La2Al2Se3S (Pm)

This crystal was built from LaGaSe2 (P21/m) by replacing Ga by Al, then replacing 25% of the Se by S in an ordered pattern.

How was it computed?
The geometry is from r2SCAN (our DFT code, 500 eV cutoff) under symmetry constraints. Single-point runs followed with the hybrid HSE06 (VASP) and mTASK (VASP). Values from PBEsol (our DFT code) follow a separate relaxation.

Computing times, on virtual CPUs of a shared AMD EPYC server
Method | k-points | One run
r2SCAN (our DFT code) | 5×6×3 | 65 s on 1 CPU
PBEsol (our DFT code) | 5×6×3 | 32 s on 1 CPU
mTASK (VASP) | 5×6×3 | not given
HSE06 (VASP) | 3×4×2 | not given
One run is the wall time to compute the 8-atom cell from scratch, at fixed geometry with those k-points, plus any analysis of its bands, orbitals and charges, which differs between methods.

A machine-learned potential finds that this structure, once disturbed, distorts and gains at least 6 meV per atom. The formation energy's elemental references include the S8 molecule. mTASK is a more strongly nonlocal form of the meta-GGA TASK, made for the gaps of low-dimensional materials.

Where are the atoms?
The crystal is monoclinic, Pm (No. 6), with a = 5.981 Å, b = 4.105 Å, c = 8.261 Å, β = 110.1°. Its sites are Al 1b (0.293, 1/2, 0.812), 1a (0.708, 0, 0.208); S 1b (0.699, 1/2, 0.404); Se 1a (0.300, 0, 0.588), 1b (0.723, 1/2, 0.935), 1a (0.281, 0, 0.061); La 1b (0.142, 1/2, 0.291), 1a (0.852, 0, 0.700).

What does the calculation predict?
Band gap (eV): r2SCAN gives 0.99, HSE06 gives 1.24, PBEsol gives 0.62, mTASK gives 1.58
Formation energy (eV/atom): r2SCAN gives −1.547, PBEsol gives −1.385
Volume per atom (Å³): r2SCAN gives 23.81, PBEsol gives 22.75
Mean static permittivity: r2SCAN gives 36.0
Bulk modulus (GPa): PBEsol gives 65
Harmonic-mean electron mass (m_e): r2SCAN gives 0.416, PBEsol gives 0.355, mTASK gives 0.491

In r2SCAN the gap is indirect.

What is known of its stability?
At 0 K, r2SCAN finds no imaginary vibration at the zone centre.